Relaxed structures: AgCl

Films of AgCl with (001) faces were cut to different thicknesses. Each has the bulk's composition, and bare surfaces. The in-plane lattice was held at the bulk's, and all atoms relaxed.

The (001) surface of AgCl (Fm-3m), 5.4 Å film, relaxed in r2SCAN (VASP):
4
Lattice="3.9177 0 0 0 3.9177 0 0 0 15.7223" pbc="T T F"
Cl 0.979 0.979 6.343
Ag 2.938 2.938 6.669
Ag 0.979 0.979 9.053
Cl 2.938 2.938 9.38

The (001) surface of AgCl (Fm-3m), 21.8 Å film, relaxed in r2SCAN (VASP):
16
Lattice="3.9177 0 0 0 3.9177 0 0 0 32.0564" pbc="T T F"
Cl 0.979 0.979 6.236
Ag 2.938 2.938 6.413
Ag 0.979 0.979 9.023
Cl 2.938 2.938 9.129
Cl 0.979 0.979 11.846
Ag 2.938 2.938 11.894
Ag 0.979 0.979 14.618
Cl 2.938 2.938 14.653
Cl 0.979 0.979 17.404
Ag 2.938 2.938 17.438
Ag 0.979 0.979 20.162
Cl 2.938 2.938 20.21
Cl 0.979 0.979 22.927
Ag 2.938 2.938 23.034
Ag 0.979 0.979 25.643
Cl 2.938 2.938 25.821
